Relaxed structures: PtPdNi2Si2

Films of PtPdNi2Si2 with (11-20) faces were cut to different thicknesses. Each has the bulk's composition, and bare surfaces. Indices refer to the conventional cell of the ordered crystal (P3m1). The in-plane lattice was held at the bulk's, and all atoms relaxed.

The (11-20) surface of PtPdNi2Si2 (P3m1), 3.9 Å film, relaxed in LDA (VASP):
12
Lattice="5.9702 0 0 0 6.673 0 0 0 14.9265" pbc="T T F"
Pd 4.911 1.075 6.147
Ni 0.885 5.81 6.234
Ni 0.11 3.425 6.598
Si 4.738 5.291 6.627
Si 1.33 1.35 6.77
Pt 2.951 3.068 7.252
Pt 2.951 6.404 7.675
Si 1.33 4.687 8.157
Ni 0.11 0.088 8.329
Si 4.738 1.955 8.299
Ni 0.885 2.473 8.693
Pd 4.911 4.412 8.779

The (11-20) surface of PtPdNi2Si2 (P3m1), 5.8 Å film, relaxed in LDA (VASP):
18
Lattice="5.9702 0 0 0 6.673 0 0 0 16.853" pbc="T T F"
Pt 2.666 3.911 6.43
Si 1.889 1.4 6.477
Si 4.682 5.168 6.47
Pd 4.358 1.068 6.605
Ni 0.881 5.938 6.557
Ni 0.253 3.326 6.774
Si 5.765 1.7 8.427
Ni 1.939 2.443 8.427
Pd 4.347 3.612 8.427
Si 1.27 4.646 8.427
Ni 5.305 6.13 8.427
Pt 2.663 6.574 8.427
Ni 0.253 3.326 10.079
Pd 4.358 1.068 10.248
Ni 0.881 5.938 10.296
Si 1.889 1.4 10.377
Pt 2.666 3.911 10.423
Si 4.682 5.168 10.383

The (11-20) surface of PtPdNi2Si2 (P3m1), 7.7 Å film, relaxed in LDA (VASP):
24
Lattice="5.9702 0 0 0 6.673 0 0 0 18.7796" pbc="T T F"
Pd 3.866 0.634 6.219
Si 5.072 5.263 6.431
Ni 1.421 5.629 6.481
Pt 3.101 3.471 6.611
Ni 0.375 3.377 6.749
Si 1.66 1.379 6.846
Ni 5.892 0.244 7.832
Si 4.651 2.157 7.872
Si 1.714 4.384 8.332
Pt 2.703 6.639 8.57
Pd 4.659 4.49 8.71
Ni 0.707 2.372 8.904
Ni 0.707 5.708 9.875
Pd 4.659 1.154 10.07
Pt 2.703 3.303 10.209
Si 1.714 1.047 10.447
Ni 5.892 3.58 10.947
Si 4.651 5.493 10.908
Si 1.66 4.715 11.933
Ni 0.375 0.041 12.03
Pt 3.101 0.134 12.169
Si 5.072 1.926 12.349
Ni 1.421 2.293 12.298
Pd 3.866 3.97 12.56
